Relaxed structures: Ga3AlAs4

Biaxial strain was applied to Ga3AlAs4 in the (001) plane. Positive strain is tensile. Indices refer to the conventional cell of the ordered crystal (Cm). On the cubic axes of the simpler crystal in which Al and Ga aren't told apart, (001) is of the type {311}. The atoms and the rest of the lattice relaxed, so that the only stress is the imposed one.

Ga3AlAs4 (Cm), relaxed in PBEsol:
{"group": "Cm", "cell": {"a": 13.281, "b": 4.007, "c": 6.934, "beta": 100.06}, "sites": [["Al", "2a", 0.2499, 0, 0.7495], ["As", "2a", 0.1875, 0.5, 0.5623], ["As", "2a", 0.1876, 0, 0.0626], ["As", "2a", 0.4373, 0.5, 0.3125], ["As", "2a", 0.4377, 0, 0.8127], ["Ga", "2a", 0.0003, 0, 0.0005], ["Ga", "2a", 0.2498, 0.5, 0.2501], ["Ga", "2a", 0.5, 0, 0.4998]]}

Ga3AlAs4 (Cm), -1% biaxial strain in the (001) plane, relaxed in PBEsol:
{"group": "Cm", "cell": {"a": 13.148, "b": 3.967, "c": 6.977, "beta": 99.58}, "sites": [["Al", "2a", 0.2504, 0.5, 0.2502], ["As", "2a", 0.0621, 0.5, 0.1875], ["As", "2a", 0.0625, 0, 0.6878], ["As", "2a", 0.3121, 0.5, 0.9376], ["As", "2a", 0.3123, 0, 0.4382], ["Ga", "2a", 0.0003, 0.5, 0.4998], ["Ga", "2a", 0.2504, 0, 0.7497], ["Ga", "2a", 0.5, 0.5, 0.9992]]}

Ga3AlAs4 (Cm), -0.5% biaxial strain in the (001) plane, relaxed in PBEsol:
{"group": "Cm", "cell": {"a": 13.214, "b": 3.987, "c": 6.955, "beta": 99.82}, "sites": [["Al", "2a", 0.2502, 0.5, 0.2504], ["As", "2a", 0.0622, 0.5, 0.1874], ["As", "2a", 0.0626, 0, 0.6876], ["As", "2a", 0.3122, 0.5, 0.9375], ["As", "2a", 0.3124, 0, 0.4379], ["Ga", "2a", 0.0002, 0.5, 0.5], ["Ga", "2a", 0.2503, 0, 0.7498], ["Ga", "2a", 0.4998, 0.5, 0.9994]]}

Ga3AlAs4 (Cm), +0.5% biaxial strain in the (001) plane, relaxed in PBEsol:
{"group": "Cm", "cell": {"a": 13.347, "b": 4.027, "c": 6.914, "beta": 100.3}, "sites": [["Al", "2a", 0.2501, 0, 0.7493], ["As", "2a", 0.1874, 0.5, 0.5626], ["As", "2a", 0.1875, 0, 0.0627], ["As", "2a", 0.4372, 0.5, 0.3127], ["As", "2a", 0.4376, 0, 0.8128], ["Ga", "2a", 0.0001, 0.5, 0.4996], ["Ga", "2a", 0.0004, 0, 0.0003], ["Ga", "2a", 0.2499, 0.5, 0.2499]]}

Ga3AlAs4 (Cm), +1% biaxial strain in the (001) plane, relaxed in PBEsol:
{"group": "Cm", "cell": {"a": 13.414, "b": 4.047, "c": 6.893, "beta": 100.55}, "sites": [["Al", "2a", 0.2502, 0, 0.7492], ["As", "2a", 0.1873, 0.5, 0.5629], ["As", "2a", 0.1873, 0, 0.0628], ["As", "2a", 0.4371, 0.5, 0.3128], ["As", "2a", 0.4375, 0, 0.8129], ["Ga", "2a", 0.0002, 0.5, 0.4995], ["Ga", "2a", 0.0004, 0, 0.0002], ["Ga", "2a", 0.2499, 0.5, 0.2498]]}

Ga3AlAs4 (Cm), +1% biaxial strain in the (001) plane, other dimensions held, relaxed in PBEsol:
{"group": "Cm", "cell": {"a": 13.414, "b": 4.047, "c": 6.936, "beta": 100.16}, "sites": [["Al", "2a", 0.2501, 0, 0.7492], ["As", "2a", 0.1873, 0.5, 0.5628], ["As", "2a", 0.1874, 0, 0.0628], ["As", "2a", 0.4371, 0.5, 0.3128], ["As", "2a", 0.4376, 0, 0.813], ["Ga", "2a", 0.0001, 0.5, 0.4995], ["Ga", "2a", 0.0004, 0, 0.0002], ["Ga", "2a", 0.2499, 0.5, 0.2498]]}
